Relaxed structures from a DFT study of Mg on Zn's site in ZnInGaO4 (R3m)

They can include metastable forms and reference structures, such as a clean host or a free molecule. Learned potentials proposed many of the starting structures, and made any amorphous part.

A periodic cell (Ga9In9MgO36Zn8), relaxed in r2SCAN:
63
Lattice="-4.966 -8.6013 0 4.966 -8.6013 0 -1.6553 -4.7785 8.5883" pbc="T T T"
Mg 0.002 -17.205 0.049
O -0.003 -15.277 0.545
O -3.297 -9.568 0.542
O 3.294 -9.563 0.545
O 1.655 -6.692 0.548
O -1.654 -12.424 0.553
O 1.651 -12.424 0.554
O 0 -9.56 0.553
O -1.658 -6.692 0.551
O 0 -3.824 0.552
O 0 -17.202 2.413
Ga -0.001 -15.282 2.513
O -1.659 -14.334 2.513
O 1.658 -14.334 2.51
Ga -1.656 -12.423 2.52
Ga 1.655 -12.424 2.523
O -3.312 -11.473 2.511
O 0.001 -11.469 2.51
O 3.31 -11.472 2.505
Ga -3.303 -9.562 2.51
Ga 0 -9.558 2.52
Ga 3.303 -9.562 2.513
O -1.651 -8.598 2.51
O 1.653 -8.599 2.516
Ga -1.655 -6.688 2.521
Ga 1.652 -6.688 2.519
O -0.001 -5.734 2.503
Ga -0.002 -3.824 2.522
O -1.645 -18.155 4.464
O -3.319 -15.285 4.472
O 0.001 -15.299 4.465
O -4.973 -12.426 4.476
O -1.656 -12.422 4.472
O 1.655 -12.422 4.477
O -0.003 -9.557 4.472
O -3.324 -9.547 4.461
O -1.657 -6.684 4.476
In -1.659 -14.334 5.542
In -3.316 -11.463 5.541
In -1.661 -8.598 5.545
In 1.655 -8.596 5.539
In -0.003 -17.198 5.56
In 1.658 -14.329 5.557
In -0.003 -11.465 5.551
In 3.307 -11.47 5.559
In -0.009 -5.727 5.565
O -1.662 -16.242 6.607
O -3.311 -13.372 6.606
O -0.007 -13.378 6.604
O -4.967 -10.509 6.61
O -1.665 -10.507 6.605
O 1.651 -10.503 6.605
O -3.313 -7.643 6.61
O -0.004 -7.647 6.607
O -1.664 -4.772 6.644
Zn -0.002 -19.11 8.581
Zn 1.651 -16.251 8.582
Zn -1.657 -16.248 8.577
Zn -3.306 -13.383 8.576
Zn -0.006 -13.385 8.575
Zn -1.658 -10.515 8.578
Zn 1.656 -10.509 8.578
Zn 0.005 -7.651 8.576

A periodic cell (Ga9In9MgO36Zn8, charge +2), relaxed in r2SCAN:
63
Lattice="-4.966 -8.6013 0 4.966 -8.6013 0 -1.6553 -4.7785 8.5883" pbc="T T T"
Zn 1.622 -14.329 0.018
Zn -0.017 -11.459 0.003
Zn 3.288 -11.444 0.018
Zn 0 -5.734 0.032
Mg 4.728 -8.465 0.281
O -0.065 -15.175 0.584
O -1.699 -12.365 0.566
O 1.648 -12.42 0.561
O 3.176 -9.559 0.584
O -0.075 -9.55 0.565
O -1.679 -6.67 0.566
O 1.667 -6.697 0.551
O -0.029 -3.812 0.566
O 0.045 -17.228 2.32
O -3.345 -11.323 2.388
O -1.799 -8.641 2.389
Ga -0.033 -15.238 2.525
O -1.68 -14.286 2.541
Ga -1.669 -12.376 2.52
Ga 1.669 -12.431 2.521
O 0.03 -11.485 2.548
Ga -0.049 -9.568 2.519
Ga 3.248 -9.553 2.525
O 1.599 -8.603 2.54
Ga -1.671 -6.694 2.523
Ga 1.657 -6.69 2.506
O -0.007 -5.729 2.539
Ga -0.003 -3.805 2.524
O 1.649 -14.333 2.574
O 3.306 -11.463 2.576
Ga -3.368 -9.523 2.853
O -1.578 -18.09 4.443
O -0.019 -15.392 4.443
O -3.248 -15.328 4.446
O -4.941 -12.437 4.507
O -1.678 -12.373 4.459
O -0.055 -9.561 4.458
O -1.631 -6.704 4.507
O 1.766 -12.488 4.555
O -3.331 -9.545 4.667
In 1.607 -14.426 5.43
In 3.365 -11.379 5.429
In -1.631 -14.342 5.493
In 0.017 -11.477 5.534
In 1.674 -8.619 5.494
In 0.125 -5.805 5.465
In -0.016 -17.193 5.724
In -3.28 -11.497 5.67
In -1.615 -8.613 5.67
O -1.67 -16.237 6.631
O -3.218 -13.41 6.581
O 0.056 -13.414 6.563
O -4.997 -10.558 6.641
O 1.713 -10.543 6.564
O 0.072 -7.709 6.581
O -3.286 -7.594 6.641
O -1.611 -10.537 6.662
O -1.091 -5.105 7.13
O -5.22 -14.188 8.377
Zn -0.1 -13.381 8.541
Zn -3.315 -13.327 8.53
Zn 1.607 -10.428 8.541
Zn -0.047 -7.669 8.531

A periodic cell (Ga25In25MgO100Zn24), relaxed in r2SCAN:
175
Lattice="-8.2766 -4.7785 8.5883 0 9.557 8.5883 -8.2766 4.7785 -8.5883" pbc="T T T"
Mg -8.276 4.778 -8.529
O -8.276 4.778 -6.167
Ga -9.939 3.818 -6.073
Ga -6.613 3.818 -6.073
Ga -8.275 6.698 -6.073
O -9.92 3.829 -4.125
O -6.633 3.83 -4.125
O -8.276 6.676 -4.125
In -13.242 1.911 -3.042
In -9.931 1.912 -3.046
In -6.622 1.912 -3.046
In -3.311 1.911 -3.042
In -11.586 4.778 -3.046
In -8.276 4.778 -3.031
In -4.967 4.779 -3.046
In -9.931 7.644 -3.046
In -6.622 7.644 -3.046
In -8.276 10.512 -3.042
O -11.583 2.869 -1.985
O -8.277 2.866 -1.982
O -4.97 2.87 -1.985
O -9.933 5.735 -1.982
O -6.62 5.735 -1.982
O -8.276 8.596 -1.985
Zn -11.587 2.867 -0.015
Zn -8.276 2.866 -0.012
Zn -4.965 2.867 -0.015
Zn -9.932 5.735 -0.012
Zn -6.62 5.735 -0.012
Zn -8.276 8.601 -0.015
O -13.243 1.911 0.552
O -9.932 1.911 0.553
O -6.621 1.911 0.553
O -3.31 1.911 0.552
O -11.588 4.778 0.553
O -8.276 4.779 0.552
O -4.965 4.778 0.553
O -9.932 7.647 0.553
O -6.621 7.647 0.553
O -8.276 10.513 0.552
Ga -11.584 -0.957 2.524
Ga -8.276 -0.958 2.527
Ga -4.968 -0.957 2.524
O -13.238 0 2.506
O -9.929 0 2.507
O -6.622 0 2.507
O -3.313 0 2.507
Ga -13.24 1.912 2.523
Ga -9.931 1.911 2.524
Ga -6.621 1.911 2.524
Ga -3.311 1.911 2.523
O -14.894 2.869 2.506
O -11.585 2.867 2.505
O -8.275 2.867 2.506
O -4.966 2.867 2.505
O -1.657 2.869 2.506
Ga -14.896 4.781 2.524
Ga -11.586 4.778 2.524
Ga -8.276 4.778 2.524
Ga -4.965 4.778 2.524
Ga -1.655 4.781 2.524
O -13.239 5.735 2.508
O -9.93 5.733 2.506
O -6.621 5.733 2.506
O -3.311 5.735 2.507
Ga -13.243 7.646 2.527
Ga -9.931 7.645 2.524
Ga -6.62 7.645 2.524
Ga -3.308 7.646 2.526
O -11.586 8.599 2.508
O -8.275 8.599 2.505
O -4.965 8.599 2.507
Ga -11.588 10.51 2.524
Ga -8.276 10.511 2.523
Ga -4.963 10.51 2.524
O -9.932 11.464 2.506
O -6.619 11.464 2.506
O -11.588 -0.956 4.474
O -8.276 -0.962 4.478
O -4.965 -0.956 4.474
O -13.242 1.912 4.474
O -9.932 1.911 4.475
O -6.621 1.911 4.475
O -3.311 1.911 4.474
O -14.899 4.778 4.474
O -11.587 4.778 4.475
O -8.277 4.778 4.475
O -4.966 4.778 4.475
O -1.654 4.778 4.474
O -13.248 7.649 4.478
O -9.932 7.645 4.475
O -6.621 7.646 4.475
O -3.305 7.649 4.478
O -11.587 10.514 4.474
O -8.277 10.512 4.474
O -4.966 10.514 4.474
In -9.931 -0.001 5.547
In -6.622 -0.002 5.547
In -11.586 2.867 5.548
In -8.277 2.867 5.548
In -4.966 2.867 5.548
In -13.243 5.736 5.546
In -9.932 5.734 5.549
In -6.621 5.734 5.548
In -3.31 5.735 5.547
In -11.588 8.601 5.546
In -8.277 8.6 5.548
In -4.964 8.601 5.547
In -8.276 -2.876 5.565
In -14.905 8.605 5.565
In -1.648 8.605 5.565
O -9.936 -1.91 6.609
O -6.617 -1.91 6.609
O -11.588 0.955 6.606
O -8.276 0.955 6.608
O -4.965 0.954 6.607
O -13.244 3.823 6.606
O -9.932 3.823 6.609
O -6.622 3.823 6.609
O -3.309 3.822 6.607
O -14.899 6.686 6.609
O -11.588 6.69 6.608
O -8.277 6.69 6.61
O -4.965 6.69 6.608
O -1.654 6.686 6.609
O -13.239 9.56 6.609
O -9.933 9.559 6.606
O -6.621 9.559 6.606
O -3.313 9.56 6.609
Zn -9.931 -1.905 8.578
Zn -6.621 -1.905 8.578
Zn -11.587 0.958 8.575
Zn -8.276 0.958 8.577
Zn -4.965 0.958 8.575
Zn -13.241 3.821 8.575
Zn -9.931 3.823 8.578
Zn -6.622 3.824 8.578
Zn -3.312 3.821 8.575
Zn -14.891 6.687 8.578
Zn -11.585 6.689 8.576
Zn -8.276 6.689 8.578
Zn -4.968 6.689 8.577
Zn -1.661 6.686 8.578
Zn -13.236 9.553 8.578
Zn -9.93 9.556 8.575
Zn -6.623 9.556 8.575
Zn -3.315 9.553 8.577
O -8.276 -2.854 9.134
O -9.932 0.005 9.143
O -6.62 0.005 9.143
O -11.586 2.868 9.143
O -8.277 2.868 9.145
O -4.967 2.868 9.144
O -13.238 5.731 9.143
O -9.931 5.734 9.145
O -6.622 5.734 9.145
O -3.315 5.731 9.143
O -14.887 8.595 9.134
O -11.582 8.6 9.143
O -8.276 8.6 9.144
O -4.97 8.599 9.143
O -1.666 8.595 9.134
O -8.275 0.957 11.097
Ga -8.276 2.869 11.116
O -9.93 3.823 11.095
O -6.62 3.823 11.094
Ga -9.93 5.733 11.116
Ga -6.622 5.733 11.116
O -11.585 6.689 11.096
O -8.275 6.689 11.095
O -4.966 6.688 11.097
O -8.276 2.872 13.069
O -9.928 5.732 13.069
O -6.625 5.731 13.069
O -8.276 4.778 15.244

A periodic cell (Ga9In9MgO36Zn8, charge +2), relaxed in HSE06:
63
Lattice="-4.966 -8.6013 0 4.966 -8.6013 0 -1.6553 -4.7785 8.5883" pbc="T T T"
Zn 1.62 -14.328 0.002
Zn 3.286 -11.442 0.002
Zn -0.015 -5.726 0.025
Mg -0.189 -17.093 0.313
O 1.655 -6.69 0.547
O -0.06 -15.194 0.595
O -1.696 -12.372 0.576
O 1.648 -12.42 0.557
O 3.197 -9.554 0.595
O -0.066 -9.548 0.576
O -1.687 -6.678 0.572
O -0.026 -3.802 0.572
O 0.057 -17.235 2.341
O -3.347 -11.337 2.428
O -1.787 -8.634 2.429
Ga -0.033 -15.234 2.525
O -1.685 -14.292 2.538
Ga -1.667 -12.382 2.528
Ga 1.665 -12.429 2.512
O 0.031 -11.486 2.546
Ga -0.042 -9.568 2.528
Ga 3.245 -9.557 2.525
O 1.603 -8.596 2.538
Ga -1.674 -6.689 2.527
Ga 1.649 -6.686 2.501
O -0.013 -5.726 2.526
Ga -0.01 -3.806 2.527
O 1.647 -14.326 2.577
O 3.298 -11.465 2.578
Ga -3.353 -9.532 2.852
O -1.593 -18.084 4.438
O -0.033 -15.382 4.437
O -3.268 -15.315 4.452
O -4.965 -12.442 4.518
O -1.671 -12.373 4.462
O -0.052 -9.568 4.462
O -1.64 -6.681 4.518
O 1.759 -12.484 4.569
O -3.34 -9.54 4.666
In 1.582 -14.422 5.413
In 3.349 -11.361 5.413
In -1.631 -14.337 5.49
In 0.011 -11.474 5.546
In 1.669 -8.62 5.49
In 0.107 -5.795 5.482
In -3.292 -11.489 5.647
In -1.628 -8.606 5.647
In -0.023 -17.188 5.707
O -1.678 -16.233 6.613
O -3.211 -13.394 6.557
O 0.045 -13.41 6.558
O -5.009 -10.549 6.62
O -1.629 -10.526 6.645
O 1.705 -10.534 6.557
O 0.063 -7.723 6.557
O -3.3 -7.589 6.621
O -1.002 -5.157 7.21
O -5.173 -14.215 8.384
Zn -0.079 -13.378 8.544
Zn -3.277 -13.315 8.507
Zn 1.614 -10.445 8.543
Zn -0.04 -7.708 8.507
Zn -1.675 -16.236 8.581

A periodic cell (Ga9In9MgO36Zn8), relaxed in HSE06:
63
Lattice="-4.966 -8.6013 0 4.966 -8.6013 0 -1.6553 -4.7785 8.5883" pbc="T T T"
Mg -0.003 -17.202 0.057
O -3.3 -9.564 0.549
O -0.004 -15.275 0.551
O -1.657 -12.422 0.558
O 1.649 -12.422 0.558
O -0.002 -9.558 0.558
O 3.293 -9.562 0.551
O -1.66 -6.69 0.557
O 1.653 -6.69 0.554
O -0.002 -3.82 0.556
O 0.001 -17.203 2.428
Ga 0 -15.282 2.518
O -1.658 -14.335 2.516
O 1.659 -14.333 2.513
Ga -1.655 -12.424 2.524
Ga 1.655 -12.424 2.526
O -3.311 -11.472 2.517
O 0.001 -11.469 2.514
O 3.311 -11.472 2.511
Ga -3.303 -9.561 2.514
Ga 0 -9.557 2.523
Ga 3.303 -9.561 2.517
O -1.652 -8.599 2.515
O 1.653 -8.599 2.519
Ga -1.654 -6.688 2.526
Ga 1.653 -6.689 2.524
O 0 -5.734 2.507
Ga -0.001 -3.825 2.525
O -1.643 -18.158 4.468
O -3.317 -15.287 4.478
O 0.004 -15.303 4.468
O -4.971 -12.427 4.48
O -1.655 -12.421 4.475
O 1.658 -12.425 4.481
O -3.322 -9.551 4.464
O -0.004 -9.559 4.475
O -1.655 -6.685 4.481
In -1.657 -14.334 5.534
In -3.314 -11.465 5.539
In -0.003 -11.466 5.544
In -1.659 -8.599 5.539
In 1.653 -8.6 5.533
In -0.001 -17.202 5.553
In 1.66 -14.331 5.554
In 3.31 -11.474 5.556
In -0.009 -5.729 5.562
O -1.661 -16.243 6.594
O -3.311 -13.375 6.595
O -0.007 -13.379 6.592
O -4.967 -10.509 6.597
O -1.663 -10.507 6.593
O 1.652 -10.506 6.593
O -3.314 -7.645 6.597
O -0.004 -7.647 6.595
O -1.661 -4.775 6.642
Zn -0.004 -19.108 8.576
Zn -1.659 -16.246 8.573
Zn 1.647 -16.248 8.577
Zn -3.309 -13.381 8.573
Zn -0.007 -13.382 8.571
Zn -1.66 -10.511 8.574
Zn 1.653 -10.507 8.573
Zn 0.002 -7.648 8.572

A periodic cell (Ga9In9MgO36Zn8, charge +1, net moment 1 μB), relaxed in HSE06:
63
Lattice="-4.966 -8.6013 0 4.966 -8.6013 0 -1.6553 -4.7785 8.5883" pbc="T T T"
Zn -0.018 -11.476 0.029
Zn 1.643 -8.599 0.029
Zn -1.645 -2.888 0.033
Mg 0.008 -0.083 0.064
O -0.019 -15.269 0.166
O -1.681 -12.431 0.57
O 1.654 -12.431 0.57
O -3.293 -9.593 0.572
O -0.011 -9.561 0.566
O 3.295 -9.577 0.566
O -1.642 -6.693 0.575
O 1.643 -6.676 0.564
O 0.018 -3.839 0.569
O 0.004 -17.086 2.327
O -1.56 -14.398 2.418
O 1.568 -14.395 2.416
Ga -1.648 -12.446 2.524
Ga 1.644 -12.442 2.53
O -0.001 -11.479 2.511
O 3.309 -11.48 2.523
Ga -3.297 -9.562 2.52
Ga -0.004 -9.561 2.521
Ga 3.302 -9.556 2.517
O -1.655 -8.6 2.535
O 1.653 -8.6 2.516
Ga -1.66 -6.697 2.535
Ga 1.667 -6.692 2.524
O 0.003 -5.749 2.544
Ga 0.008 -3.838 2.526
O -3.302 -11.479 2.563
Ga 0.003 -15.295 2.848
O -1.603 -18.132 4.45
O -3.263 -15.269 4.469
O -1.647 -12.488 4.467
O 1.653 -12.482 4.472
O -4.976 -12.435 4.479
O -0.002 -9.566 4.463
O -3.367 -9.525 4.458
O -1.703 -6.662 4.481
O 0.003 -15.303 4.66
In -3.311 -11.477 5.496
In -0.01 -11.481 5.515
In 3.31 -11.479 5.507
In -1.664 -8.601 5.519
In 1.657 -8.594 5.501
In -0.003 -5.734 5.533
In -0.003 -17.226 5.67
In -1.679 -14.33 5.672
In 1.676 -14.327 5.683
O 1.655 -10.512 6.545
O -1.691 -16.273 6.644
O -3.338 -13.363 6.615
O -0.004 -13.348 6.645
O -4.966 -10.544 6.603
O -1.674 -10.519 6.563
O -3.285 -7.669 6.649
O -0.004 -7.644 6.567
O -1.638 -4.764 6.659
Zn -1.663 -10.515 8.544
Zn 1.554 -10.457 8.508
Zn -0.004 -7.655 8.543
Zn -3.317 -13.383 8.586
Zn -4.884 -10.479 8.567

A periodic cell (Ga9In9MgO36Zn8, charge +2), relaxed in DD-RSH-CAM:
63
Lattice="-4.966 -8.6013 0 4.966 -8.6013 0 -1.6553 -4.7785 8.5883" pbc="T T T"
Zn 1.618 -14.329 0.002
Zn 3.287 -11.439 0.003
Zn -0.017 -5.724 0.029
Mg -0.158 -17.111 0.332
O -0.057 -15.215 0.603
O -1.696 -12.38 0.584
O 1.648 -12.42 0.566
O -0.059 -9.545 0.584
O 3.216 -9.546 0.604
O -1.688 -6.678 0.581
O 1.651 -6.687 0.557
O -0.026 -3.8 0.582
O 0.065 -17.24 2.351
O -3.347 -11.342 2.443
O -1.783 -8.632 2.443
Ga -0.033 -15.237 2.523
O -1.685 -14.296 2.533
Ga -1.665 -12.386 2.53
Ga 1.662 -12.427 2.512
O 0.028 -11.484 2.54
Ga -0.037 -9.567 2.53
Ga 3.248 -9.555 2.524
O 1.606 -8.595 2.533
Ga -1.676 -6.686 2.53
Ga 1.646 -6.684 2.505
O -0.016 -5.724 2.523
Ga -0.014 -3.806 2.53
O 1.644 -14.325 2.574
O 3.296 -11.463 2.575
Ga -3.345 -9.537 2.858
O -1.601 -18.077 4.43
O -0.043 -15.379 4.429
O -3.276 -15.31 4.453
O -4.977 -12.443 4.521
O -1.671 -12.375 4.46
O -0.05 -9.568 4.46
O -1.644 -6.67 4.521
O 1.756 -12.482 4.564
O -3.341 -9.539 4.665
In 1.563 -14.426 5.395
In 3.344 -11.343 5.394
In -1.637 -14.337 5.488
In 0.005 -11.471 5.542
In 1.666 -8.614 5.488
In 0.107 -5.796 5.493
In -3.295 -11.486 5.637
In -1.632 -8.605 5.637
In -0.029 -17.184 5.695
O -3.212 -13.385 6.547
O 0.04 -13.408 6.546
O 1.7 -10.531 6.545
O 0.055 -7.727 6.548
O -1.679 -16.232 6.604
O -5.013 -10.542 6.607
O -1.635 -10.523 6.636
O -3.308 -7.588 6.608
O -0.976 -5.171 7.235
O -5.155 -14.225 8.393
Zn -3.267 -13.311 8.505
Zn -0.038 -7.718 8.506
Zn -1.677 -16.235 8.587
Zn -0.066 -13.376 8.551
Zn 1.619 -10.458 8.55

A periodic cell (Ga9In9MgO36Zn8), relaxed in DD-RSH-CAM:
63
Lattice="-4.966 -8.6013 0 4.966 -8.6013 0 -1.6553 -4.7785 8.5883" pbc="T T T"
Mg -0.003 -17.201 0.059
O -0.004 -15.279 0.562
O -1.657 -12.423 0.569
O 1.65 -12.423 0.569
O -3.305 -9.561 0.561
O -0.002 -9.557 0.569
O 3.298 -9.56 0.562
O -1.66 -6.69 0.569
O 1.653 -6.69 0.566
O -0.002 -3.82 0.568
O 0.001 -17.203 2.433
Ga 0 -15.283 2.522
O -1.657 -14.335 2.514
O 1.659 -14.333 2.511
Ga -1.655 -12.424 2.528
Ga 1.655 -12.424 2.531
O -3.311 -11.471 2.515
O 0.001 -11.469 2.512
O 3.311 -11.471 2.509
Ga -3.304 -9.56 2.52
Ga 0 -9.557 2.528
Ga 3.303 -9.56 2.522
O -1.652 -8.599 2.513
O 1.654 -8.6 2.516
Ga -1.654 -6.688 2.531
Ga 1.653 -6.689 2.529
O 0 -5.734 2.507
Ga -0.001 -3.825 2.531
O -1.645 -18.157 4.468
O -3.316 -15.288 4.478
O 0.003 -15.302 4.468
O -4.972 -12.427 4.481
O -1.656 -12.421 4.475
O 1.659 -12.425 4.481
O -3.321 -9.552 4.465
O -0.004 -9.559 4.475
O -1.655 -6.684 4.481
In -0.002 -17.202 5.544
In -1.658 -14.334 5.525
In 1.659 -14.332 5.546
In -3.314 -11.467 5.531
In -0.003 -11.466 5.534
In 3.31 -11.474 5.548
In -1.658 -8.598 5.531
In 1.652 -8.599 5.525
In -0.007 -5.73 5.552
O -1.661 -16.243 6.583
O -3.311 -13.376 6.586
O -0.007 -13.379 6.581
O -4.967 -10.509 6.586
O -1.663 -10.507 6.582
O 1.652 -10.506 6.582
O -3.315 -7.645 6.587
O -0.004 -7.646 6.585
O -1.66 -4.776 6.632
Zn -0.004 -19.109 8.579
Zn -1.659 -16.245 8.577
Zn 1.648 -16.246 8.581
Zn -3.31 -13.381 8.577
Zn -0.005 -13.382 8.575
Zn -1.66 -10.51 8.578
Zn 1.654 -10.508 8.576
Zn 0.001 -7.646 8.577

A periodic cell (Ga9In9MgO36Zn8, charge +1, net moment 1 μB), relaxed in DD-RSH-CAM:
63
Lattice="-4.966 -8.6013 0 4.966 -8.6013 0 -1.6553 -4.7785 8.5883" pbc="T T T"
Zn -0.014 -11.475 0.028
Zn -1.661 -8.608 0
Zn 1.645 -8.602 0.028
Zn -1.646 -2.882 0.035
O -0.014 -15.281 0.142
Mg 0.006 -0.101 0.054
O -1.679 -12.427 0.581
O 1.658 -12.427 0.583
O -3.302 -9.588 0.58
O -0.01 -9.561 0.576
O 3.303 -9.575 0.58
O -1.639 -6.695 0.585
O 1.641 -6.68 0.578
O 0.014 -3.837 0.582
O 0.004 -17.087 2.34
O -1.561 -14.396 2.426
O 1.567 -14.396 2.418
Ga -1.648 -12.442 2.531
Ga 1.643 -12.44 2.536
O -0.002 -11.48 2.509
O 3.31 -11.48 2.523
Ga -3.296 -9.56 2.524
Ga -0.004 -9.562 2.527
Ga 3.299 -9.555 2.524
O -1.654 -8.602 2.525
O 1.652 -8.601 2.512
Ga -1.659 -6.702 2.539
Ga 1.665 -6.696 2.532
O 0.002 -5.748 2.543
Ga 0.007 -3.837 2.536
O -3.304 -11.478 2.555
Ga 0.003 -15.296 2.853
O -1.607 -18.139 4.452
O -3.269 -15.273 4.473
O -1.649 -12.482 4.47
O 1.655 -12.478 4.471
O -4.977 -12.432 4.487
O -0.004 -9.563 4.465
O -3.362 -9.525 4.455
O -1.702 -6.67 4.479
O 0.005 -15.303 4.658
In -3.308 -11.47 5.494
In -0.007 -11.48 5.509
In 3.303 -11.48 5.518
In -1.666 -8.604 5.515
In 1.659 -8.599 5.499
In -0.01 -5.738 5.528
In -0.003 -17.229 5.655
In -1.679 -14.329 5.659
In 1.681 -14.323 5.672
O 1.644 -10.507 6.541
O -1.687 -16.269 6.63
O -3.338 -13.365 6.601
O -0.005 -13.353 6.631
O -4.96 -10.539 6.59
O -1.669 -10.518 6.56
O -3.289 -7.667 6.637
O -0.004 -7.647 6.562
O -1.638 -4.777 6.648
Zn 1.529 -10.444 8.51
Zn -4.853 -10.461 8.56
Zn -1.661 -10.515 8.556
Zn -0.004 -7.653 8.553
